Relaxed structures: Hf2ZrO

Films of Hf2ZrO were cut with (100) or (110) faces. Each has the bulk's composition, and bare surfaces. Indices refer to the conventional cell of the ordered crystal (Pnna). The in-plane lattice was held at the bulk's, and all atoms relaxed.

Hf2ZrO (Pnna), relaxed in PBEsol:
{"group": "Pnna", "cell": {"a": 5.524, "b": 5.098, "c": 9.689}, "sites": [["Hf", "8e", 0.0786, 0.2418, 0.9184], ["O", "4c", 0.25, 0, 0.4202], ["Zr", "4d", 0.0857, 0.25, 0.25]]}

The (100) surface of Hf2ZrO (Pnna), 8.3 Å film, relaxed in r2SCAN:
24
Lattice="5.1374 0 0 0 9.7886 0 0 0 20.4172" pbc="T T F"
Zr 1.284 2.447 6.697
Hf 1.348 5.784 6.686
Hf 1.22 8.899 6.686
O 2.479 0.715 7.41
O 0.089 4.179 7.41
Zr 3.853 2.447 8.099
Hf 3.862 5.643 8.361
Hf 3.844 9.04 8.361
Hf 1.212 0.838 9.281
Hf 1.357 4.056 9.281
Zr 1.284 7.341 9.29
O 0 5.638 10.209
O 2.569 9.044 10.209
Hf 3.925 0.838 11.136
Hf 3.781 4.056 11.136
Zr 3.853 7.341 11.127
Hf 1.275 5.643 12.057
Hf 1.294 9.04 12.057
Zr 1.284 2.447 12.318
O 2.658 0.715 13.007
O 5.048 4.179 13.007
Zr 3.853 2.447 13.72
Hf 3.789 5.784 13.731
Hf 3.917 8.899 13.731

The (100) surface of Hf2ZrO (Pnna), 8.3 Å film, relaxed in PBEsol:
24
Lattice="5.0981 0 0 0 9.6891 0 0 0 20.4172" pbc="T T F"
Zr 1.275 2.422 6.727
Hf 1.332 5.709 6.729
Hf 1.217 8.824 6.729
O 2.49 0.734 7.394
O 0.059 4.11 7.394
Zr 3.824 2.422 8.14
Hf 3.847 5.58 8.368
Hf 3.8 8.953 8.368
Hf 1.221 0.827 9.295
Hf 1.328 4.018 9.295
Zr 1.275 7.267 9.287
O 0 5.608 10.209
O 2.549 8.925 10.209
Hf 3.877 0.827 11.122
Hf 3.77 4.018 11.122
Zr 3.824 7.267 11.13
Hf 1.251 5.58 12.049
Hf 1.298 8.953 12.049
Zr 1.275 2.422 12.277
O 2.608 0.734 13.024
O 5.039 4.11 13.024
Zr 3.824 2.422 13.69
Hf 3.766 5.709 13.688
Hf 3.881 8.824 13.688

The (110) surface of Hf2ZrO (Pnna), 9.4 Å film, relaxed in r2SCAN:
40
Lattice="7.5687 0 0 0 9.7886 0 0 0 21.1437" pbc="T T F"
Hf 2.846 0.873 6.644
O 4.533 5.617 6.635
Zr 2.859 7.298 6.627
Hf 2.904 4.141 6.674
O 0.767 0.774 7.003
Hf 6.182 0.755 7.082
Hf 6.03 4.08 7.209
Zr 5.943 7.294 7.195
Hf 0.829 5.732 8.289
Zr 0.854 2.469 8.377
Hf 0.91 8.947 8.415
O 6.222 9.017 8.661
O 2.423 4.129 8.756
Hf 3.99 8.998 8.919
Zr 4.026 2.46 8.988
Hf 4.04 5.71 9
Hf 6.378 4.138 10.248
Zr 6.434 7.351 10.235
Hf 6.41 0.776 10.318
O 4.2 0.757 10.572
O 0.416 5.674 10.572
Hf 1.99 0.776 10.826
Hf 2.023 4.138 10.895
Zr 1.966 7.351 10.909
Hf 4.36 5.71 12.144
Zr 4.375 2.46 12.156
Hf 4.411 8.998 12.224
O 5.978 4.129 12.387
O 2.179 9.017 12.483
Hf 7.49 8.947 12.729
Zr 7.547 2.469 12.767
Hf 0.003 5.732 12.855
Hf 2.371 4.08 13.934
Zr 2.458 7.294 13.949
O 0.065 0.774 14.14
Hf 2.219 0.755 14.062
Hf 5.554 0.873 14.5
Hf 5.496 4.141 14.47
O 3.867 5.617 14.509
Zr 5.542 7.298 14.516

The (110) surface of Hf2ZrO (Pnna), 9.4 Å film, relaxed in PBEsol:
40
Lattice="7.5167 0 0 0 9.6891 0 0 0 21.1437" pbc="T T F"
O 4.511 5.587 6.643
Hf 2.847 0.838 6.678
Hf 2.885 4.117 6.692
Zr 2.855 7.233 6.674
O 0.774 0.781 7.013
Hf 6.147 0.734 7.122
Hf 5.97 4.025 7.241
Zr 5.898 7.225 7.217
Hf 0.824 5.669 8.324
Zr 0.848 2.444 8.398
Hf 0.897 8.854 8.429
O 6.178 8.898 8.685
O 2.406 4.073 8.768
Hf 3.968 8.911 8.946
Zr 3.994 2.434 8.989
Hf 4.01 5.647 9.002
Zr 6.389 7.279 10.249
Hf 6.365 0.774 10.306
Hf 6.339 4.092 10.252
O 4.171 0.774 10.572
O 0.413 5.634 10.572
Hf 1.977 0.774 10.837
Hf 2.003 4.092 10.892
Zr 1.954 7.279 10.895
Hf 4.333 5.647 12.141
Zr 4.349 2.434 12.155
Hf 4.375 8.911 12.197
O 5.936 4.073 12.376
O 2.165 8.898 12.458
Zr 7.495 2.444 12.746
Hf 7.446 8.854 12.714
Hf 0.002 5.669 12.82
Hf 2.372 4.025 13.903
Zr 2.445 7.225 13.927
Hf 2.196 0.734 14.021
O 0.052 0.781 14.131
Hf 5.496 0.838 14.466
Hf 5.458 4.117 14.452
O 3.832 5.587 14.501
Zr 5.488 7.233 14.47
